Relaxed structures: SrCu3O4

In SrCu3O4, one Cu atom in 12 was replaced by Ga, In or Sb. All runs used one cell of 32 atoms, in which the atoms and the lattice relaxed.

SrCu3O4 (Pm-3n), relaxed in r2SCAN (our DFT code):
{"group": "Pm-3n", "cell": {"a": 5.664}, "sites": [["Cu", "6c", 0, 0.5, 0.25], ["O", "8e", 0.25, 0.25, 0.25], ["Sr", "2a", 0, 0, 0]]}

SrCu3O4 (Pm-3n), relaxed in PBEsol (our DFT code):
{"group": "Pm-3n", "cell": {"a": 5.635}, "sites": [["Cu", "6c", 0, 0.5, 0.25], ["O", "8e", 0.25, 0.25, 0.25], ["Sr", "2a", 0, 0, 0]]}

SrCu3O4 (Pm-3n), relaxed in BEEF-vdW (VASP):
{"group": "Pm-3n", "cell": {"a": 5.782}, "sites": [["Cu", "6c", 0, 0.5, 0.25], ["O", "8e", 0.25, 0.25, 0.25], ["Sr", "2a", 0, 0, 0]]}

SrCu3O4 (Pm-3n), relaxed in r2SCAN+SOC (our DFT code):
{"group": "Pm-3n", "cell": {"a": 5.664}, "sites": [["Cu", "6c", 0, 0.5, 0.25], ["O", "8e", 0.25, 0.25, 0.25], ["Sr", "2a", 0, 0, 0]]}

SrCu3O4 (Pm-3n), relaxed in HSE06 (our DFT code):
{"group": "Pm-3n", "cell": {"a": 5.676}, "sites": [["Cu", "6c", 0, 0.5, 0.25], ["O", "8e", 0.25, 0.25, 0.25], ["Sr", "2a", 0, 0, 0]]}

SrCu3O4 (Pm-3n), relaxed in HISS (our DFT code):
{"group": "Pm-3n", "cell": {"a": 5.649}, "sites": [["Cu", "6c", 0, 0.5, 0.25], ["O", "8e", 0.25, 0.25, 0.25], ["Sr", "2a", 0, 0, 0]]}

Ga substituting for Cu in SrCu3O4 (Pm-3n), 1 in 12, relaxed in r2SCAN (our DFT code):
{"group": "I-42m", "cell": {"a": 8.026, "c": 11.392}, "sites": [["Cu", "2b", 0, 0, 0.5], ["Cu", "4e", 0, 0, 0.2499], ["Cu", "16j", 0.1259, 0.373, 0.3741], ["Ga", "2a", 0, 0, 0], ["O", "8f", 0, 0.2432, 0], ["O", "8g", 0, 0.2495, 0.5], ["O", "16j", 0.0005, 0.2494, 0.249], ["Sr", "8i", 0.2475, 0.2475, 0.6257]]}

Ga substituting for Cu in SrCu3O4 (Pm-3n), 1 in 12, relaxed in PBEsol (our DFT code):
{"group": "I-42m", "cell": {"a": 7.993, "c": 11.314}, "sites": [["Cu", "2b", 0, 0, 0.5], ["Cu", "4e", 0, 0, 0.2494], ["Cu", "16j", 0.1254, 0.3732, 0.3742], ["Ga", "2a", 0, 0, 0], ["O", "8f", 0, 0.2455, 0], ["O", "8g", 0, 0.2493, 0.5], ["O", "16j", 0.0005, 0.2496, 0.2489], ["Sr", "8i", 0.2474, 0.2474, 0.6258]]}

Ga substituting for Cu in SrCu3O4 (Pm-3n), 1 in 12, relaxed in BEEF-vdW (VASP):
{"group": "I-42m", "cell": {"a": 8.193, "c": 11.63}, "sites": [["Cu", "2b", 0, 0, 0.5], ["Cu", "4e", 0, 0, 0.2498], ["Cu", "16j", 0.1259, 0.373, 0.3741], ["Ga", "2a", 0, 0, 0], ["O", "8f", 0, 0.2424, 0], ["O", "8g", 0, 0.2498, 0.5], ["O", "16j", 0.0004, 0.2495, 0.249], ["Sr", "8i", 0.2474, 0.2474, 0.6257]]}

Ga substituting for Cu in SrCu3O4 (Pm-3n), 1 in 12, relaxed in r2SCAN+SOC (our DFT code):
{"group": "I-42m", "cell": {"a": 8.026, "c": 11.392}, "sites": [["Cu", "2b", 0, 0, 0.5], ["Cu", "4e", 0, 0, 0.2499], ["Cu", "16j", 0.1259, 0.373, 0.3741], ["Ga", "2a", 0, 0, 0], ["O", "8f", 0, 0.2432, 0], ["O", "8g", 0, 0.2495, 0.5], ["O", "16j", 0.0005, 0.2494, 0.249], ["Sr", "8i", 0.2475, 0.2475, 0.6258]]}

Ga substituting for Cu in SrCu3O4 (Pm-3n), 1 in 12, relaxed in HSE06 (our DFT code):
{"group": "I-42m", "cell": {"a": 8.004, "c": 11.57}, "sites": [["Cu", "2b", 0, 0, 0.5], ["Cu", "4e", 0, 0, 0.251], ["Cu", "16j", 0.1288, 0.3694, 0.3738], ["Ga", "2a", 0, 0, 0], ["O", "8f", 0, 0.2422, 0], ["O", "8g", 0, 0.2414, 0.5], ["O", "16j", 0.0002, 0.2456, 0.249], ["Sr", "8i", 0.2479, 0.2479, 0.6257]]}

In substituting for Cu in SrCu3O4 (Pm-3n), 1 in 12, relaxed in r2SCAN (our DFT code):
{"group": "I-42m", "cell": {"a": 8.118, "c": 11.324}, "sites": [["Cu", "2a", 0, 0, 0], ["Cu", "4e", 0, 0, 0.2492], ["Cu", "16j", 0.1204, 0.373, 0.1264], ["In", "2b", 0, 0, 0.5], ["O", "8f", 0, 0.2444, 0], ["O", "8g", 0, 0.2644, 0.5], ["O", "16j", 0.0002, 0.2499, 0.2522], ["Sr", "8i", 0.2458, 0.2458, 0.8733]]}

In substituting for Cu in SrCu3O4 (Pm-3n), 1 in 12, relaxed in PBEsol (our DFT code):
{"group": "I-42m", "cell": {"a": 8.082, "c": 11.253}, "sites": [["Cu", "2a", 0, 0, 0], ["Cu", "4e", 0, 0, 0.2494], ["Cu", "16j", 0.1199, 0.3731, 0.1265], ["In", "2b", 0, 0, 0.5], ["O", "8f", 0, 0.2445, 0], ["O", "8g", 0, 0.2663, 0.5], ["O", "16j", 0.0002, 0.2498, 0.2522], ["Sr", "8i", 0.2459, 0.2459, 0.8733]]}

In substituting for Cu in SrCu3O4 (Pm-3n), 1 in 12, relaxed in BEEF-vdW (VASP):
{"group": "I-42m", "cell": {"a": 8.284, "c": 11.567}, "sites": [["Cu", "2a", 0, 0, 0], ["Cu", "4e", 0, 0, 0.2493], ["Cu", "16j", 0.1208, 0.373, 0.1263], ["In", "2b", 0, 0, 0.5], ["O", "8f", 0, 0.2449, 0], ["O", "8g", 0, 0.2629, 0.5], ["O", "16j", 0.0005, 0.2498, 0.252], ["Sr", "8i", 0.2455, 0.2455, 0.8732]]}

In substituting for Cu in SrCu3O4 (Pm-3n), 1 in 12, relaxed in r2SCAN+SOC (our DFT code):
{"group": "I-42m", "cell": {"a": 8.117, "c": 11.324}, "sites": [["Cu", "2a", 0, 0, 0], ["Cu", "4e", 0, 0, 0.2492], ["Cu", "16j", 0.1204, 0.373, 0.1264], ["In", "2b", 0, 0, 0.5], ["O", "8f", 0, 0.2443, 0], ["O", "8g", 0, 0.2644, 0.5], ["O", "16j", 0.0001, 0.2499, 0.2522], ["Sr", "8i", 0.2458, 0.2458, 0.8733]]}

In substituting for Cu in SrCu3O4 (Pm-3n), 1 in 12, relaxed in HSE06 (our DFT code):
{"group": "I-42m", "cell": {"a": 8.095, "c": 11.468}, "sites": [["Cu", "2b", 0, 0, 0.5], ["Cu", "4e", 0, 0, 0.2516], ["Cu", "16j", 0.1231, 0.3702, 0.3732], ["In", "2a", 0, 0, 0], ["O", "8f", 0, 0.263, 0], ["O", "8g", 0, 0.2376, 0.5], ["O", "16j", 0.0001, 0.247, 0.7526], ["Sr", "8i", 0.2458, 0.2458, 0.6268]]}

Sb substituting for Cu in SrCu3O4 (Pm-3n), 1 in 12, relaxed in r2SCAN (our DFT code) (doubtful):
{"group": "I-42m", "cell": {"a": 8.186, "c": 11.227}, "sites": [["Cu", "2a", 0, 0, 0], ["Cu", "4e", 0, 0, 0.2597], ["Cu", "16j", 0.1169, 0.3771, 0.1263], ["O", "8f", 0, 0.2505, 0], ["O", "8g", 0, 0.2631, 0.5], ["O", "16j", 0.0018, 0.2547, 0.2521], ["Sb", "2b", 0, 0, 0.5], ["Sr", "8i", 0.2437, 0.2437, 0.872]]}

Sb substituting for Cu in SrCu3O4 (Pm-3n), 1 in 12, relaxed in PBEsol (our DFT code):
{"group": "I-42m", "cell": {"a": 8.142, "c": 11.172}, "sites": [["Cu", "2a", 0, 0, 0], ["Cu", "4e", 0, 0, 0.258], ["Cu", "16j", 0.1165, 0.3765, 0.1264], ["O", "8f", 0, 0.2482, 0], ["O", "8g", 0, 0.2666, 0.5], ["O", "16j", 0.0016, 0.2536, 0.2523], ["Sb", "2b", 0, 0, 0.5], ["Sr", "8i", 0.2439, 0.2439, 0.8721]]}

Sb substituting for Cu in SrCu3O4 (Pm-3n), 1 in 12, relaxed in BEEF-vdW (VASP):
{"group": "I-42m", "cell": {"a": 8.332, "c": 11.514}, "sites": [["Cu", "2a", 0, 0, 0], ["Cu", "4e", 0, 0, 0.2584], ["Cu", "16j", 0.1188, 0.3759, 0.1264], ["O", "8f", 0, 0.251, 0], ["O", "8g", 0, 0.2573, 0.5], ["O", "16j", 0.0017, 0.2529, 0.2525], ["Sb", "2b", 0, 0, 0.5], ["Sr", "8i", 0.2431, 0.2431, 0.8719]]}

Sb substituting for Cu in SrCu3O4 (Pm-3n), 1 in 12, relaxed in r2SCAN+SOC (our DFT code):
{"group": "I-42m", "cell": {"a": 8.185, "c": 11.226}, "sites": [["Cu", "2a", 0, 0, 0], ["Cu", "4e", 0, 0, 0.26], ["Cu", "16j", 0.1171, 0.3773, 0.1264], ["O", "8f", 0, 0.2515, 0], ["O", "8g", 0, 0.262, 0.5], ["O", "16j", 0.0019, 0.2547, 0.252], ["Sb", "2b", 0, 0, 0.5], ["Sr", "8i", 0.2435, 0.2435, 0.872]]}

Sb substituting for Cu in SrCu3O4 (Pm-3n), 1 in 12, relaxed in HSE06 (our DFT code):
{"group": "I-42m", "cell": {"a": 8.249, "c": 11.165}, "sites": [["Cu", "2a", 0, 0, 0], ["Cu", "4e", 0, 0, 0.2608], ["Cu", "16j", 0.1181, 0.381, 0.1265], ["O", "8f", 0, 0.2659, 0], ["O", "8g", 0, 0.2526, 0.5], ["O", "16j", 0.0037, 0.2584, 0.251], ["Sb", "2b", 0, 0, 0.5], ["Sr", "8i", 0.2416, 0.2416, 0.8718]]}

Sb substituting for Cu in SrCu3O4 (Pm-3n), 1 in 12, relaxed in HISS (our DFT code):
{"group": "I-42m", "cell": {"a": 8.207, "c": 11.156}, "sites": [["Cu", "2a", 0, 0, 0], ["Cu", "4e", 0, 0, 0.26], ["Cu", "16j", 0.1192, 0.3805, 0.6276], ["O", "8f", 0, 0.2747, 0], ["O", "8g", 0, 0.2423, 0.5], ["O", "16j", 0.0036, 0.2566, 0.2517], ["Sb", "2b", 0, 0, 0.5], ["Sr", "8i", 0.2406, 0.2406, 0.8722]]}
